Relaxed structures from a DFT study of interstitial Mn in GeTe (R3m)

They can include metastable forms and reference structures, such as a clean host or a free molecule. Learned potentials proposed many of the starting structures, and made any amorphous part.

A periodic cell (Ge50MnTe50, charge -2, atomic moments summing to 2.9 μB), relaxed in r2SCAN+rVV10:
101
Lattice="10.4285 -6.0209 -7.205 0 12.0418 -7.205 10.4285 6.0209 7.205" pbc="T T T"
Ge 12.815 7.349 -10.947
Ge 10.44 3.603 -10.821
Ge 8.401 7.124 -10.807
Mn 14.546 8.353 -9.477
Te 10.402 -1.141 -9.37
Te 12.505 2.445 -9.377
Te 8.351 2.47 -9.364
Te 6.25 6.06 -9.358
Te 4.168 9.667 -9.387
Te 8.331 9.676 -9.379
Te 10.48 6.099 -9.34
Te 16.81 9.774 -9.27
Te 14.541 5.793 -9.109
Te 12.314 9.738 -9.128
Ge 8.434 4.803 -7.275
Ge 10.427 8.359 -7.26
Ge 10.455 1.161 -7.233
Ge 12.557 4.753 -7.241
Ge 6.259 8.388 -7.203
Ge 8.322 11.994 -7.233
Ge 12.492 12.004 -7.197
Ge 16.706 11.998 -7.204
Ge 14.593 8.396 -7
Te 10.469 -3.562 -5.757
Te 8.366 0.04 -5.757
Te 12.505 0.028 -5.762
Te 6.268 3.665 -5.784
Te 4.155 7.269 -5.762
Te 2.137 10.907 -5.776
Te 6.205 10.895 -5.766
Te 10.393 3.649 -5.693
Te 14.593 3.636 -5.708
Te 8.299 7.265 -5.711
Te 12.472 7.252 -5.706
Te 16.713 7.255 -5.723
Te 10.384 10.889 -5.732
Te 14.593 10.902 -5.711
Te 18.799 10.89 -5.749
Ge 14.605 -1.643 -3.759
Ge 5.882 13.425 -3.801
Ge 6.26 -1.275 -3.662
Ge 10.399 -1.274 -3.669
Ge 4.186 2.361 -3.698
Ge 8.408 2.382 -3.721
Ge 2.078 5.954 -3.664
Ge 6.318 5.967 -3.689
Ge 10.455 5.965 -3.699
Ge 18.76 5.965 -3.66
Ge 4.171 9.534 -3.677
Ge 12.546 2.321 -3.619
Ge 16.648 2.299 -3.628
Ge 14.603 5.919 -3.637
Ge 8.34 9.623 -3.608
Ge 12.505 9.59 -3.602
Ge 16.695 9.59 -3.602
Ge 10.364 13.146 -3.612
Ge 14.603 13.165 -3.636
Te 2.072 1.283 -2.199
Te 6.273 1.281 -2.21
Te 10.414 1.257 -2.152
Te 18.77 1.251 -2.16
Te 4.172 4.885 -2.197
Te 8.382 4.882 -2.184
Te 12.501 4.862 -2.172
Te 16.688 4.856 -2.163
Te 6.247 8.467 -2.164
Te 10.41 8.489 -2.156
Te 8.244 12.134 -2.177
Te 12.501 12.09 -2.154
Te 10.428 15.706 -2.178
Te 14.585 1.194 -2.14
Te 14.598 8.473 -2.138
Ge 6.381 3.59 -0.285
Ge 4.195 -0.106 -0.154
Ge 2.029 3.583 -0.182
Ge 10.394 3.53 -0.066
Ge 14.599 3.484 -0.119
Ge 18.815 3.526 -0.05
Ge 8.32 7.182 -0.062
Ge 10.341 10.819 -0.091
Ge 8.352 14.375 -0.063
Ge 4.185 7.125 -0.029
Ge 12.514 7.176 -0.019
Ge 16.696 7.167 -0.024
Ge 6.223 10.769 -0.026
Ge 14.604 10.751 -0.038
Ge 12.521 14.422 -0.02
Ge 10.455 18.014 -0.029
Te 4.247 2.512 1.104
Te 8.289 2.466 1.419
Te 12.499 2.5 1.441
Te 16.684 2.482 1.435
Te 6.268 6.042 1.422
Te 10.392 6.072 1.439
Te 14.597 6.069 1.429
Te 12.479 9.69 1.412
Te 10.431 13.305 1.449
Te 8.347 9.671 1.474
Ge 8.421 4.777 3.496
Ge 12.524 4.758 3.539
Ge 10.403 8.39 3.516

A periodic cell (Ge50MnTe50, charge +1, atomic moments summing to 3.8 μB), relaxed in r2SCAN+rVV10:
101
Lattice="10.4285 -6.0209 -7.205 0 12.0418 -7.205 10.4285 6.0209 7.205" pbc="T T T"
Ge 10.448 3.599 -10.84
Ge 8.344 7.245 -10.843
Ge 12.511 7.225 -10.844
Te 10.438 -1.195 -9.385
Te 8.347 2.41 -9.376
Te 12.522 2.405 -9.368
Te 6.263 6.018 -9.381
Te 10.429 6.02 -9.385
Te 14.595 6.003 -9.386
Te 4.191 9.645 -9.385
Te 8.346 9.65 -9.361
Te 12.497 9.643 -9.384
Te 16.563 9.565 -9.431
Mn 18.777 10.827 -8.424
Ge 14.597 8.423 -7.27
Ge 10.414 1.212 -7.24
Ge 8.346 4.811 -7.229
Ge 12.504 4.819 -7.237
Ge 6.258 8.406 -7.236
Ge 10.432 8.403 -7.236
Te 10.432 -3.573 -5.76
Te 8.345 0.022 -5.773
Te 12.515 0.021 -5.78
Te 6.261 3.615 -5.769
Te 10.431 3.613 -5.769
Te 14.594 3.612 -5.776
Te 4.183 7.216 -5.773
Te 8.345 7.222 -5.763
Te 12.511 7.217 -5.77
Te 16.671 7.212 -5.775
Te 2.11 10.826 -5.762
Te 6.268 10.829 -5.782
Te 10.425 10.829 -5.781
Te 14.581 10.823 -5.762
Te 18.774 10.847 -5.705
Ge 14.535 -1.16 -3.68
Ge 16.63 2.435 -3.671
Ge 6.261 13.171 -3.679
Ge 10.429 13.168 -3.677
Ge 6.277 -1.186 -3.627
Ge 10.413 -1.184 -3.625
Ge 4.192 2.422 -3.625
Ge 8.347 2.421 -3.628
Ge 12.497 2.424 -3.619
Ge 2.101 6.022 -3.632
Ge 6.263 6.017 -3.632
Ge 10.429 6.013 -3.627
Ge 14.589 6.022 -3.628
Ge 18.772 6.021 -3.636
Ge 4.175 9.612 -3.633
Ge 8.347 9.593 -3.627
Ge 12.517 9.612 -3.632
Ge 16.673 9.62 -3.631
Ge 14.607 13.244 -3.636
Te 2.092 1.21 -2.161
Te 6.263 1.223 -2.159
Te 10.427 1.22 -2.156
Te 14.601 1.209 -2.164
Te 18.776 1.345 -2.212
Te 4.181 4.821 -2.162
Te 8.344 4.821 -2.161
Te 12.512 4.82 -2.154
Te 16.68 4.828 -2.178
Te 6.267 8.418 -2.163
Te 10.428 8.419 -2.159
Te 14.598 8.423 -2.163
Te 8.345 12.036 -2.16
Te 12.522 12.023 -2.178
Te 10.561 15.586 -2.227
Ge 18.771 3.625 -0.061
Ge 12.524 14.444 -0.065
Ge 4.193 0.001 -0.03
Ge 8.346 -0.015 -0.045
Ge 12.498 0.002 -0.029
Ge 0.119 0.076 0.001
Ge 16.575 0.072 0.001
Ge 2.099 3.639 -0.03
Ge 6.261 3.615 -0.018
Ge 10.43 3.614 -0.024
Ge 14.59 3.637 -0.03
Ge 4.171 7.228 -0.042
Ge 8.348 7.223 -0.025
Ge 12.524 7.228 -0.046
Ge 16.707 7.236 -0.035
Ge 6.248 10.809 -0.029
Ge 10.442 10.808 -0.03
Ge 14.619 10.84 -0.035
Ge 8.345 14.282 -0.042
Te 4.175 2.415 1.432
Te 8.348 2.399 1.439
Te 12.515 2.418 1.432
Te 16.683 2.446 1.443
Te 6.252 6.036 1.441
Te 10.445 6.033 1.434
Te 14.606 6.04 1.424
Te 8.346 9.63 1.433
Te 12.529 9.631 1.425
Te 10.448 13.233 1.429
Ge 8.35 4.802 3.405
Ge 12.585 4.863 3.521
Ge 10.491 8.453 3.532

A periodic cell (Ge50MnTe50, atomic moments summing to 3.2 μB), relaxed in r2SCAN+rVV10:
101
Lattice="10.4285 -6.0209 -7.205 0 12.0418 -7.205 10.4285 6.0209 7.205" pbc="T T T"
Ge 10.436 3.6 -10.851
Ge 12.528 7.106 -10.936
Ge 8.346 7.228 -10.843
Te 10.448 -1.193 -9.375
Te 8.361 2.42 -9.363
Te 12.528 2.415 -9.377
Te 6.267 6.024 -9.381
Te 10.439 6.008 -9.397
Te 14.615 6.008 -9.393
Te 12.528 9.463 -9.377
Te 4.178 9.638 -9.384
Te 8.332 9.628 -9.347
Te 16.721 9.624 -9.348
Ge 10.439 8.424 -7.251
Ge 14.613 8.424 -7.251
Ge 10.419 1.231 -7.23
Ge 8.349 4.841 -7.245
Ge 12.528 4.827 -7.243
Ge 6.283 8.442 -7.245
Ge 12.525 12.048 -7.195
Te 10.438 -3.622 -5.768
Te 8.348 0.013 -5.768
Te 12.528 0.015 -5.763
Te 6.263 3.63 -5.79
Te 10.434 3.63 -5.762
Te 14.621 3.63 -5.763
Te 4.182 7.231 -5.779
Te 8.348 7.234 -5.77
Te 12.528 7.233 -5.773
Te 16.705 7.232 -5.774
Te 2.101 10.835 -5.797
Te 6.258 10.833 -5.775
Te 10.437 10.843 -5.803
Te 14.613 10.846 -5.803
Te 18.795 10.833 -5.769
Ge 10.385 -1.276 -3.722
Ge 14.668 -1.273 -3.715
Ge 8.27 2.468 -3.706
Ge 12.53 2.512 -3.717
Ge 16.783 2.465 -3.708
Ge 6.266 -1.206 -3.638
Ge 4.17 2.417 -3.644
Ge 2.099 6.029 -3.644
Ge 6.255 6.042 -3.637
Ge 10.444 6.045 -3.623
Ge 14.609 6.045 -3.625
Ge 18.797 6.041 -3.634
Ge 4.193 9.621 -3.641
Ge 8.342 9.643 -3.633
Ge 12.526 9.639 -3.638
Ge 16.704 9.638 -3.629
Ge 6.282 13.245 -3.635
Ge 10.438 13.25 -3.645
Ge 14.619 13.252 -3.643
Mn 12.518 0.045 -2.765
Te 2.103 1.222 -2.159
Te 6.25 1.215 -2.188
Te 18.805 1.218 -2.187
Te 4.179 4.828 -2.173
Te 8.338 4.845 -2.179
Te 16.713 4.841 -2.179
Te 6.265 8.439 -2.155
Te 10.437 8.456 -2.171
Te 14.609 8.454 -2.168
Te 8.364 12.047 -2.175
Te 12.529 12.053 -2.174
Te 10.444 15.653 -2.178
Te 10.278 1.315 -2.117
Te 14.77 1.309 -2.122
Te 12.526 4.863 -2.128
Ge 8.35 0.015 -0.057
Ge 16.702 0.009 -0.056
Ge 10.437 3.617 -0.061
Ge 14.617 3.616 -0.057
Ge 4.195 -0.013 -0.046
Ge 2.101 3.602 -0.021
Ge 6.277 3.618 -0.036
Ge 18.78 3.62 -0.038
Ge 8.372 7.238 -0.031
Ge 12.523 7.218 -0.035
Ge 16.681 7.235 -0.031
Ge 4.207 7.251 -0.024
Ge 6.275 10.86 -0.042
Ge 10.464 10.857 -0.035
Ge 14.592 10.858 -0.036
Ge 12.529 14.423 -0.043
Ge 8.342 14.464 -0.041
Te 4.191 2.401 1.437
Te 8.356 2.416 1.426
Te 12.526 2.414 1.403
Te 16.703 2.414 1.425
Te 6.28 6.032 1.437
Te 10.443 6.049 1.437
Te 14.608 6.043 1.437
Te 8.363 9.655 1.416
Te 12.529 9.654 1.433
Te 10.447 13.254 1.425
Ge 8.359 4.816 3.569
Ge 12.525 4.837 3.576
Ge 10.46 8.438 3.56
Ge 10.433 6.001 7.159

A periodic cell (Ge50MnTe50, charge +2, atomic moments summing to 4.5 μB), relaxed in r2SCAN+rVV10:
101
Lattice="10.4285 -6.0209 -7.205 0 12.0418 -7.205 10.4285 6.0209 7.205" pbc="T T T"
Ge 12.522 7.232 -10.859
Ge 10.451 3.607 -10.838
Ge 8.347 7.245 -10.843
Te 16.62 9.6 -9.522
Te 10.438 -1.197 -9.399
Te 8.347 2.414 -9.387
Te 12.539 2.401 -9.367
Te 6.259 6.027 -9.392
Te 10.435 6.027 -9.397
Te 14.601 6.014 -9.398
Te 4.184 9.648 -9.398
Te 12.509 9.643 -9.395
Te 8.35 9.668 -9.366
Mn 18.793 10.798 -8.288
Ge 10.409 1.213 -7.255
Ge 12.507 4.825 -7.256
Ge 6.256 8.414 -7.254
Ge 10.434 8.41 -7.254
Ge 14.592 8.427 -7.289
Ge 8.34 11.986 -7.268
Ge 8.346 4.819 -7.244
Te 10.438 -3.578 -5.779
Te 8.347 -0.001 -5.799
Te 12.506 0.013 -5.793
Te 6.262 3.619 -5.786
Te 10.43 3.619 -5.782
Te 14.594 3.62 -5.794
Te 4.17 7.233 -5.8
Te 8.343 7.234 -5.78
Te 12.525 7.232 -5.799
Te 16.673 7.21 -5.797
Te 2.118 10.832 -5.782
Te 6.262 10.826 -5.796
Te 10.429 10.833 -5.803
Te 14.581 10.832 -5.784
Te 18.776 10.85 -5.607
Ge 14.529 -1.149 -3.703
Ge 8.344 2.422 -3.653
Ge 16.634 2.438 -3.688
Ge 6.267 6.014 -3.651
Ge 6.265 13.163 -3.696
Ge 10.429 13.16 -3.701
Ge 14.602 13.252 -3.651
Ge 6.272 -1.18 -3.629
Ge 10.424 -1.18 -3.628
Ge 4.187 2.42 -3.633
Ge 12.506 2.417 -3.636
Ge 2.11 6.018 -3.629
Ge 10.42 6.013 -3.65
Ge 14.584 6.02 -3.63
Ge 18.774 6.024 -3.65
Ge 4.183 9.616 -3.63
Ge 8.347 9.597 -3.638
Ge 12.51 9.617 -3.635
Ge 16.673 9.627 -3.632
Te 18.778 1.273 -2.29
Te 10.512 15.618 -2.322
Te 2.084 1.206 -2.161
Te 6.261 1.223 -2.178
Te 10.43 1.223 -2.177
Te 14.613 1.207 -2.167
Te 4.182 4.818 -2.178
Te 8.343 4.82 -2.187
Te 12.51 4.821 -2.175
Te 16.685 4.825 -2.19
Te 6.271 8.421 -2.179
Te 10.424 8.424 -2.18
Te 14.582 8.426 -2.164
Te 12.518 12.034 -2.194
Te 8.349 12.054 -2.166
Ge 4.202 0.016 -0.051
Ge 12.5 0.016 -0.054
Ge 2.106 3.635 -0.05
Ge 14.587 3.635 -0.054
Ge 18.775 3.618 -0.087
Ge 4.133 7.244 -0.056
Ge 8.346 7.236 -0.051
Ge 12.562 7.249 -0.058
Ge 16.716 7.236 -0.054
Ge 6.255 10.806 -0.052
Ge 10.444 10.804 -0.052
Ge 12.528 14.447 -0.086
Ge 0.129 0.076 0.03
Ge 16.575 0.074 0.027
Ge 6.253 3.617 -0.044
Ge 10.434 3.613 -0.046
Ge 14.615 10.85 -0.049
Ge 8.347 14.254 -0.02
Te 4.176 2.418 1.414
Te 8.344 2.402 1.401
Te 12.518 2.421 1.414
Te 16.686 2.443 1.422
Te 6.252 6.036 1.408
Te 10.444 6.036 1.401
Te 14.619 6.036 1.41
Te 8.352 9.632 1.413
Te 12.53 9.642 1.412
Te 10.449 13.226 1.405
Ge 8.348 4.79 3.261
Ge 12.597 4.877 3.498
Ge 10.494 8.457 3.519

A periodic cell (Ge25MnTe25, charge +1, atomic moments summing to 3.9 μB), relaxed in r2SCAN+rVV10:
51
Lattice="0 0 -10.8076 10.4285 6.0209 -3.6025 0 -12.0418 -3.6025" pbc="T T T"
Te 8.327 -7.17 -16.546
Ge 6.189 -8.432 -14.464
Ge 8.308 -4.768 -14.475
Ge 10.406 -1.167 -14.481
Te 0.004 -9.578 -12.932
Te 4.161 -9.565 -12.91
Te 2.059 -6.011 -12.865
Te 6.285 -5.972 -12.939
Te 8.353 -2.352 -12.926
Te 4.305 -2.283 -12.857
Te 10.386 1.222 -12.877
Te 6.259 1.251 -12.917
Ge 2.055 -10.832 -10.879
Ge 10.362 -3.61 -10.859
Ge 8.296 0.026 -10.924
Ge 10.307 3.648 -10.923
Ge 4.137 -7.206 -10.846
Ge 8.328 -7.221 -10.847
Ge 1.997 -3.616 -10.844
Ge 6.234 -3.596 -10.826
Ge 4.14 0.033 -10.829
Te 0.01 -12.008 -9.339
Te 2.09 -8.398 -9.348
Te 6.273 -8.389 -9.338
Te 4.17 -4.768 -9.315
Te 8.358 -4.784 -9.305
Te 2.081 -1.164 -9.315
Te 6.253 -1.155 -9.289
Te 10.396 -1.178 -9.316
Te 8.31 2.437 -9.313
Ge 4.219 -2.337 -7.355
Ge 4.152 -9.633 -7.271
Ge 2.015 -6.086 -7.309
Ge 6.204 -5.998 -7.283
Ge 8.343 -2.374 -7.282
Ge 6.258 1.245 -7.312
Ge 10.287 1.17 -7.328
Ge 10.387 -6.004 -7.236
Te 2.062 -3.58 -5.944
Te 2.099 -10.774 -5.736
Te 4.167 -7.172 -5.73
Te 6.245 -3.573 -5.701
Te 4.168 0.047 -5.709
Te 8.329 0.044 -5.725
Te 10.366 3.644 -5.634
Ge 2.147 -0.925 -3.851
Ge 4.38 -4.856 -3.824
Ge 6.278 -1.148 -3.682
Ge 8.324 2.433 -3.67
Ge 2.038 -8.385 -3.65
Mn 2.196 -3.457 -3.279

A periodic cell (Ge25MnTe25, charge -1, atomic moments summing to 2.5 μB), relaxed in r2SCAN+rVV10:
51
Lattice="0 0 -10.8076 10.4285 6.0209 -3.6025 0 -12.0418 -3.6025" pbc="T T T"
Te 10.414 -3.607 -16.565
Te 8.297 -7.24 -16.502
Ge 8.289 -4.829 -14.466
Ge 10.375 -1.153 -14.547
Ge 2.075 -8.42 -14.286
Te 6.253 -6.004 -12.972
Te 8.337 -2.376 -12.962
Te 10.395 1.208 -12.963
Te 2.074 -5.982 -12.922
Te 4.161 -2.421 -12.946
Te 6.199 1.217 -12.948
Ge 4.189 -7.202 -10.965
Ge 8.185 0.032 -10.964
Ge 6.288 3.62 -10.966
Ge 8.288 -7.223 -10.885
Ge 2.058 -3.636 -10.876
Ge 6.223 -3.645 -10.893
Ge 4.117 -0.006 -10.857
Ge 10.377 3.642 -10.884
Te 0.005 -12.035 -9.361
Te 2.117 -8.392 -9.448
Te 6.231 -8.399 -9.36
Te 4.171 -4.831 -9.362
Te 6.248 -1.21 -9.366
Te 8.322 -4.806 -9.307
Te 2.049 -1.202 -9.334
Te 4.182 2.403 -9.321
Te 8.309 2.436 -9.341
Te 10.191 -1.12 -9.196
Ge 6.41 -5.919 -7.426
Ge 0.094 -9.562 -7.333
Ge 4.019 -9.549 -7.337
Ge 2.076 -6.167 -7.339
Ge 10.41 -6.018 -7.323
Ge 8.334 -2.402 -7.324
Ge 2.085 1.152 -7.336
Ge 6.211 1.208 -7.279
Ge 4.103 -2.453 -7.23
Ge 10.382 1.177 -7.245
Mn 1.993 -8.464 -6.003
Te 4.294 -7.136 -5.758
Te 4.141 -0.008 -5.758
Te 10.406 3.634 -5.759
Te 2.049 -3.642 -5.74
Te 6.204 -3.616 -5.696
Te 8.304 -0.005 -5.724
Ge 4.187 -4.769 -3.765
Ge 2.024 -1.334 -3.76
Ge 6.239 -1.24 -3.68
Ge 8.259 2.398 -3.627
Te 2.022 0.983 -1.996

A periodic cell (Ge50MnTe50, charge -1, atomic moments summing to 2.6 μB), relaxed in r2SCAN+rVV10:
101
Lattice="10.4285 -6.0209 -7.205 0 12.0418 -7.205 10.4285 6.0209 7.205" pbc="T T T"
Ge 12.533 7.165 -10.911
Ge 10.454 3.574 -10.835
Ge 8.375 7.185 -10.834
Te 12.548 9.719 -9.508
Te 10.426 -1.15 -9.388
Te 12.521 2.444 -9.389
Te 8.362 2.472 -9.368
Te 6.288 6.085 -9.363
Te 10.471 6.086 -9.364
Te 14.58 6.084 -9.372
Te 4.19 9.73 -9.361
Te 8.391 9.693 -9.358
Te 16.668 9.696 -9.368
Ge 10.426 1.148 -7.265
Ge 12.535 4.674 -7.325
Ge 8.364 4.769 -7.258
Ge 10.475 8.435 -7.341
Ge 14.551 8.436 -7.315
Ge 12.538 11.89 -7.322
Ge 6.31 8.369 -7.232
Mn 12.487 9.569 -6.043
Te 10.438 -3.525 -5.776
Te 8.34 0.062 -5.769
Te 12.529 0.075 -5.783
Te 10.435 3.647 -5.79
Te 14.611 3.641 -5.785
Te 6.28 3.679 -5.767
Te 4.189 7.284 -5.767
Te 8.402 7.306 -5.767
Te 16.649 7.307 -5.763
Te 2.093 10.888 -5.772
Te 6.256 10.902 -5.783
Te 18.792 10.901 -5.776
Te 14.74 10.991 -5.677
Te 12.518 7.008 -5.636
Te 10.271 11.001 -5.635
Ge 10.431 -1.24 -3.728
Ge 14.657 -1.235 -3.745
Ge 2.102 5.939 -3.66
Ge 10.471 5.974 -3.656
Ge 14.585 5.976 -3.652
Ge 8.366 9.593 -3.687
Ge 16.702 9.586 -3.679
Ge 6.296 -1.263 -3.649
Ge 12.537 2.346 -3.633
Ge 4.184 2.363 -3.637
Ge 8.376 2.378 -3.642
Ge 16.688 2.377 -3.65
Ge 6.328 5.989 -3.636
Ge 18.736 5.982 -3.642
Ge 4.192 9.592 -3.623
Ge 6.26 13.209 -3.633
Ge 10.43 13.225 -3.621
Ge 14.635 13.222 -3.625
Ge 12.534 9.615 -3.476
Te 2.099 1.266 -2.169
Te 6.286 1.264 -2.173
Te 10.438 1.256 -2.162
Te 14.613 1.257 -2.168
Te 18.76 1.266 -2.17
Te 4.195 4.873 -2.186
Te 10.425 8.479 -2.167
Te 14.624 8.48 -2.163
Te 8.329 12.106 -2.159
Te 8.341 4.862 -2.123
Te 12.519 4.865 -2.14
Te 16.703 4.862 -2.127
Te 6.25 8.484 -2.146
Te 12.528 12.114 -2.15
Te 10.432 15.758 -2.148
Ge 8.288 -0.015 -0.107
Ge 16.779 -0.022 -0.103
Ge 2.105 3.59 -0.052
Ge 6.303 3.589 -0.089
Ge 18.762 3.584 -0.079
Ge 4.226 7.173 -0.075
Ge 8.365 7.175 -0.051
Ge 4.176 -0.035 -0.045
Ge 10.467 3.543 -0.036
Ge 14.599 3.54 -0.034
Ge 12.531 7.144 -0.038
Ge 16.699 7.176 -0.046
Ge 6.272 10.794 -0.047
Ge 10.434 10.805 -0.019
Ge 14.621 10.801 -0.014
Ge 8.329 14.39 -0.022
Ge 12.534 14.391 -0.035
Te 4.188 2.498 1.427
Te 8.341 2.479 1.437
Te 16.703 2.479 1.443
Te 6.283 6.083 1.428
Te 10.435 6.069 1.433
Te 14.613 6.072 1.436
Te 8.343 9.697 1.442
Te 10.431 13.305 1.441
Te 12.523 2.435 1.46
Te 12.519 9.682 1.452
Ge 12.531 4.745 3.54
Ge 8.344 4.762 3.557
Ge 10.452 8.384 3.575
Ge 10.461 5.987 7.159

A periodic cell (Ge25MnTe25, charge -3, atomic moments summing to 3.4 μB), relaxed in r2SCAN+rVV10:
51
Lattice="0 0 -10.8076 10.4285 6.0209 -3.6025 0 -12.0418 -3.6025" pbc="T T T"
Te 10.361 -3.685 -16.441
Te 8.058 -7.173 -16.272
Ge 10.401 -1.324 -14.582
Ge 6.215 -8.389 -14.473
Ge 8.376 -4.767 -14.519
Mn 10.324 3.577 -13.019
Te 2.009 -6.055 -12.85
Te 4.112 -2.367 -12.888
Te 4.089 -9.641 -12.805
Te 6.171 -6.025 -12.829
Te 10.386 -5.969 -12.836
Te 8.267 -2.411 -12.819
Te 6.237 1.215 -12.825
Te 10.317 0.967 -12.666
Ge 4.351 0.122 -11.021
Ge 2.106 -10.759 -10.932
Ge 4.23 -7.222 -10.88
Ge 8.269 -7.142 -10.92
Ge 6.265 -3.596 -10.863
Ge 1.78 -3.422 -10.923
Ge 8.343 -0.023 -10.87
Ge 10.4 3.624 -10.55
Te 6.236 -8.407 -9.27
Te 2.03 -8.451 -9.226
Te 4.058 -4.806 -9.235
Te 8.259 -4.838 -9.249
Te 6.193 -1.242 -9.204
Te 10.367 -1.244 -9.225
Te 2.194 -1.124 -9.233
Te 8.266 2.385 -9.23
Ge 6.112 -5.953 -7.382
Ge 0.016 -9.621 -7.267
Ge 2.132 -5.977 -7.31
Ge 4.227 -2.397 -7.328
Ge 8.365 -2.329 -7.286
Ge 6.24 1.211 -7.256
Ge 4.126 -9.654 -7.237
Te 4.181 0.027 -5.692
Te 8.339 -0.002 -5.671
Te 4.116 -7.258 -5.611
Te 2.088 -3.637 -5.634
Te 6.196 -3.621 -5.624
Ge 2.165 -1.131 -3.807
Ge 2.088 -8.4 -3.652
Ge 0.013 -4.894 -3.712
Ge 4.173 -4.776 -3.674
Ge 8.645 2.603 -3.728
Ge 10.421 5.712 -3.722
Ge 6.189 -1.205 -3.629
Te 0.075 -2.343 -2.317
Te 2.07 1.164 -2.079

A periodic cell (Ge25MnTe25, charge -2, atomic moments summing to 3.2 μB), relaxed in r2SCAN+rVV10:
51
Lattice="0 0 -10.8076 10.4285 6.0209 -3.6025 0 -12.0418 -3.6025" pbc="T T T"
Te 8.33 -7.215 -16.528
Te 10.404 -3.603 -16.514
Ge 8.402 -4.767 -14.584
Ge 6.261 -8.366 -14.518
Te 4.152 -9.595 -12.929
Te 2.06 -6.002 -12.918
Te 6.245 -6.001 -12.91
Te 10.407 -5.998 -12.937
Te 8.339 -2.403 -12.897
Te 10.415 1.208 -12.923
Te 4.132 -2.486 -12.829
Te 6.36 1.291 -12.847
Ge 2.031 -10.771 -10.98
Ge 0.057 -7.176 -10.956
Ge 4.229 -7.181 -10.993
Ge 8.363 -7.202 -10.963
Ge 6.332 -3.576 -10.956
Ge 10.421 -3.551 -11.013
Ge 4.167 0.019 -10.956
Ge 2.11 -3.572 -10.923
Ge 8.376 0 -10.913
Te 2.065 -8.425 -9.324
Te 6.259 -8.404 -9.338
Te 4.157 -4.811 -9.315
Te 8.34 -4.827 -9.306
Te 2.049 -1.207 -9.281
Te 6.264 -1.213 -9.33
Te 8.343 2.426 -9.31
Ge 4.242 -9.502 -7.482
Ge 2.134 -5.972 -7.366
Ge 6.318 -5.976 -7.371
Ge 4.179 -2.459 -7.377
Ge 0.036 -2.37 -7.383
Ge 8.382 -2.361 -7.384
Ge 6.352 1.278 -7.398
Te 4.175 0.017 -5.871
Te 0.002 -7.223 -5.714
Te 4.159 -7.207 -5.684
Te 2.086 -3.617 -5.735
Te 6.241 -3.597 -5.723
Te 8.351 0.022 -5.748
Te 10.374 3.596 -5.673
Te 1.993 -10.824 -5.645
Ge 6.412 -1.194 -3.905
Ge 2.148 -8.356 -3.751
Ge 0.009 -4.782 -3.772
Ge 4.2 -4.839 -3.785
Ge 2.062 -1.186 -3.755
Ge 8.475 2.501 -3.803
Ge 0.027 -12.009 -3.726
Mn 4.286 0.037 -3.112

A periodic cell (Ge50MnTe50, charge -2, atomic moments summing to 3.2 μB), relaxed in r2SCAN+rVV10:
101
Lattice="10.4285 -6.0209 -7.205 0 12.0418 -7.205 10.4285 6.0209 7.205" pbc="T T T"
Ge 10.464 3.575 -10.918
Ge 8.379 7.179 -10.856
Ge 12.525 7.148 -10.839
Te 10.464 -1.122 -9.352
Te 12.511 2.475 -9.362
Te 6.283 6.093 -9.367
Te 14.621 6.073 -9.358
Te 8.356 9.717 -9.355
Te 12.547 9.686 -9.372
Te 16.703 9.684 -9.365
Te 8.365 2.482 -9.299
Te 10.424 6.08 -9.343
Te 4.132 9.59 -9.277
Ge 10.47 1.167 -7.283
Ge 8.374 4.773 -7.275
Ge 10.416 8.414 -7.256
Ge 4.149 11.944 -7.251
Ge 12.534 4.786 -7.23
Ge 6.29 8.392 -7.238
Ge 14.637 8.355 -7.225
Ge 12.537 11.971 -7.227
Ge 16.73 11.987 -7.238
Te 10.447 -3.543 -5.75
Te 12.542 0.095 -5.769
Te 10.436 3.688 -5.765
Te 14.625 3.704 -5.763
Te 4.2 7.294 -5.751
Te 12.524 7.295 -5.759
Te 16.724 7.293 -5.753
Te 6.28 10.899 -5.773
Te 14.638 10.899 -5.762
Te 8.349 0.078 -5.744
Te 6.271 3.674 -5.738
Te 8.374 7.295 -5.745
Te 2.061 10.868 -5.686
Te 10.471 10.895 -5.718
Te 18.802 10.906 -5.748
Ge 6.437 -1.224 -3.899
Ge 4.221 2.469 -3.881
Ge 14.633 -1.283 -3.668
Ge 8.397 2.389 -3.663
Ge 10.45 6 -3.651
Ge 14.643 6.028 -3.651
Ge 8.378 9.601 -3.667
Ge 12.511 9.614 -3.663
Ge 10.451 13.194 -3.654
Ge 14.639 13.172 -3.681
Ge 10.457 -1.261 -3.627
Ge 12.556 2.375 -3.638
Ge 16.718 2.381 -3.632
Ge 2.142 5.982 -3.627
Ge 6.282 5.978 -3.624
Ge 18.838 6.019 -3.645
Ge 4.185 9.568 -3.642
Ge 16.748 9.589 -3.623
Ge 6.289 13.184 -3.641
Mn 4.388 0.081 -2.98
Te 10.467 1.285 -2.159
Te 14.63 1.28 -2.152
Te 18.805 1.283 -2.161
Te 12.546 4.915 -2.161
Te 16.72 4.922 -2.154
Te 6.288 8.507 -2.168
Te 14.628 8.522 -2.152
Te 8.383 12.108 -2.15
Te 12.55 12.109 -2.156
Te 2.055 1.287 -2.07
Te 4.213 4.877 -2.129
Te 8.379 4.904 -2.149
Te 10.454 8.512 -2.136
Te 10.429 15.709 -2.101
Te 6.453 1.369 -1.964
Ge 8.344 -0.055 -0.094
Ge 14.637 3.57 -0.106
Ge 12.496 7.22 -0.114
Ge 16.772 7.23 -0.138
Ge 10.473 10.817 -0.072
Ge 14.627 10.792 -0.055
Ge 12.569 14.425 -0.051
Ge 2.125 3.558 -0.03
Ge 6.283 3.585 -0.002
Ge 10.46 3.566 -0.035
Ge 18.815 3.59 -0.044
Ge 4.213 7.182 -0.04
Ge 8.368 7.201 -0.026
Ge 6.3 10.809 -0.017
Ge 8.443 14.425 -0.037
Te 12.565 2.478 1.427
Te 16.7 2.489 1.443
Te 10.46 6.104 1.448
Te 14.611 6.125 1.371
Te 12.55 9.701 1.445
Te 4.195 2.455 1.46
Te 8.391 2.47 1.469
Te 6.284 6.14 1.479
Te 8.404 9.724 1.45
Te 10.455 13.312 1.489
Ge 12.534 4.734 3.481
Ge 10.457 8.38 3.539
Ge 8.384 4.749 3.589
Ge 10.487 5.972 7.133
